Relaxed structures: CaCN2

In CaCN2, every N atom was replaced by P or As. Each began in the structure of CaCN2, and the atoms and the lattice relaxed within its symmetry.

CaCN2 (R-3m), relaxed in LDA (GPAW):
{"group": "R-3m", "cell": {"a": 3.6, "c": 14.695}, "sites": [["C", "3b", 0, 0, 0.5], ["Ca", "3a", 0, 0, 0], ["N", "6c", 0, 0, 0.4165]]}

CaCN2 (R-3m), relaxed in MS2 (VASP):
{"group": "R-3m", "cell": {"a": 3.684, "c": 14.812}, "sites": [["C", "3b", 0, 0, 0.5], ["Ca", "3a", 0, 0, 0], ["N", "6c", 0, 0, 0.4169]]}

CaCP2 (R-3m), relaxed in r2SCAN (VASP):
{"group": "R-3m", "cell": {"a": 4.6, "c": 17.705}, "sites": [["C", "3b", 0, 0, 0.5], ["Ca", "3a", 0, 0, 0], ["P", "6c", 0, 0, 0.4078]]}

CaCP2 (R-3m), relaxed in LDA (GPAW):
{"group": "R-3m", "cell": {"a": 4.511, "c": 17.22}, "sites": [["C", "3b", 0, 0, 0.5], ["Ca", "3a", 0, 0, 0], ["P", "6c", 0, 0, 0.4049]]}

CaCP2 (R-3m), relaxed in MS2 (VASP):
{"group": "R-3m", "cell": {"a": 4.606, "c": 17.683}, "sites": [["C", "3b", 0, 0, 0.5], ["Ca", "3a", 0, 0, 0], ["P", "6c", 0, 0, 0.4075]]}

CaCAs2 (R-3m), relaxed in r2SCAN (VASP):
{"group": "R-3m", "cell": {"a": 4.759, "c": 18.386}, "sites": [["As", "6c", 0, 0, 0.4046], ["C", "3b", 0, 0, 0.5], ["Ca", "3a", 0, 0, 0]]}

CaCAs2 (R-3m), relaxed in PBEsol (VASP):
{"group": "R-3m", "cell": {"a": 4.765, "c": 17.921}, "sites": [["As", "6c", 0, 0, 0.4015], ["C", "3b", 0, 0, 0.5], ["Ca", "3a", 0, 0, 0]]}

CaCAs2 (R-3m), relaxed in LDA (GPAW):
{"group": "R-3m", "cell": {"a": 4.673, "c": 17.844}, "sites": [["As", "6c", 0, 0, 0.4016], ["C", "3b", 0, 0, 0.5], ["Ca", "3a", 0, 0, 0]]}

CaCAs2 (R-3m), relaxed in MS2 (VASP):
{"group": "R-3m", "cell": {"a": 4.782, "c": 18.307}, "sites": [["As", "6c", 0, 0, 0.4037], ["C", "3b", 0, 0, 0.5], ["Ca", "3a", 0, 0, 0]]}
